Relaxed structures: Ge3As4

The crystal structure of Ge3As4 was changed from P63/m to P63 or I-43d. The composition was held, and the atoms and the lattice relaxed within each structure's symmetry.

Ge3As4 (P63), relaxed in PBEsol (VASP):
{"group": "P6_3", "cell": {"a": 10.334, "c": 3.974}, "sites": [["As", "2b", "1/3", "2/3", 0.9759], ["As", "6c", 0.0438, 0.4046, 0.3001], ["Ge", "6c", 0.1872, 0.4013, 0.8011]]}

Ge3As4 (I-43d), relaxed in r2SCAN (VASP):
{"group": "I-43d", "cell": {"a": 8.658}, "sites": [["As", "16c", 0.0123, 0.0123, 0.0123], ["Ge", "12a", 0, 0.25, 0.375]]}
